Relaxed structures: CoCuGeSi

A uniaxial stress strained CoCuGeSi along [010]. Positive strain is tensile. Indices refer to the conventional cell of the ordered crystal (Pm). The atoms and the rest of the lattice relaxed, so that the only stress is the imposed one.

CoCuGeSi (Pm), -1.6% uniaxial strain along [010], relaxed in PBEsol (GPAW):
{"group": "Pm", "cell": {"a": 5.305, "b": 3.332, "c": 5.833, "beta": 90.06}, "sites": [["Co", "1a", 0.0137, 0, 0.1765], ["Co", "1a", 0.5056, 0, 0.3039], ["Cu", "1b", 0.5039, 0.5, 0.6958], ["Cu", "1b", 0.9913, 0.5, 0.8222], ["Ge", "1a", 0.1795, 0, 0.5657], ["Ge", "1b", 0.8135, 0.5, 0.3946], ["Si", "1a", 0.6746, 0, 0.9439], ["Si", "1b", 0.3179, 0.5, 0.0973]]}

CoCuGeSi (Pm), -0.8% uniaxial strain along [010], relaxed in PBEsol (GPAW):
{"group": "Pm", "cell": {"a": 5.288, "b": 3.359, "c": 5.814, "beta": 90.06}, "sites": [["Co", "1a", 0.0139, 0, 0.1767], ["Co", "1a", 0.506, 0, 0.3037], ["Cu", "1b", 0.5036, 0.5, 0.6957], ["Cu", "1b", 0.9912, 0.5, 0.8224], ["Ge", "1a", 0.1792, 0, 0.5671], ["Ge", "1b", 0.8136, 0.5, 0.3931], ["Si", "1a", 0.6744, 0, 0.9425], ["Si", "1b", 0.3181, 0.5, 0.0988]]}

CoCuGeSi (Pm), +0.8% uniaxial strain along [010], relaxed in PBEsol (GPAW):
{"group": "Pm", "cell": {"a": 5.251, "b": 3.413, "c": 5.782, "beta": 90.07}, "sites": [["Co", "1a", 0.0143, 0, 0.1772], ["Co", "1a", 0.5067, 0, 0.3032], ["Cu", "1b", 0.5031, 0.5, 0.6955], ["Cu", "1b", 0.9912, 0.5, 0.8227], ["Ge", "1a", 0.1786, 0, 0.5697], ["Ge", "1b", 0.8138, 0.5, 0.39], ["Si", "1a", 0.6739, 0, 0.9397], ["Si", "1b", 0.3184, 0.5, 0.1019]]}

CoCuGeSi (Pm), +1.6% uniaxial strain along [010], relaxed in PBEsol (GPAW):
{"group": "Pm", "cell": {"a": 5.229, "b": 3.44, "c": 5.768, "beta": 90.06}, "sites": [["Co", "1a", 0.0146, 0, 0.1775], ["Co", "1a", 0.5071, 0, 0.3029], ["Cu", "1b", 0.5027, 0.5, 0.6955], ["Cu", "1b", 0.9912, 0.5, 0.8229], ["Ge", "1a", 0.1784, 0, 0.571], ["Ge", "1b", 0.8139, 0.5, 0.3884], ["Si", "1a", 0.6737, 0, 0.9383], ["Si", "1b", 0.3185, 0.5, 0.1035]]}

CoCuGeSi (Pm), +1.6% uniaxial strain along [010], other dimensions held, relaxed in PBEsol (GPAW):
{"group": "Pm", "cell": {"a": 5.269, "b": 3.44, "c": 5.798, "beta": 90.07}, "sites": [["Co", "1a", 0.014, 0, 0.1778], ["Co", "1a", 0.5063, 0, 0.3023], ["Cu", "1b", 0.5036, 0.5, 0.6961], ["Cu", "1b", 0.9918, 0.5, 0.8228], ["Ge", "1a", 0.179, 0, 0.5698], ["Ge", "1b", 0.8131, 0.5, 0.3888], ["Si", "1a", 0.6744, 0, 0.9395], ["Si", "1b", 0.3178, 0.5, 0.103]]}
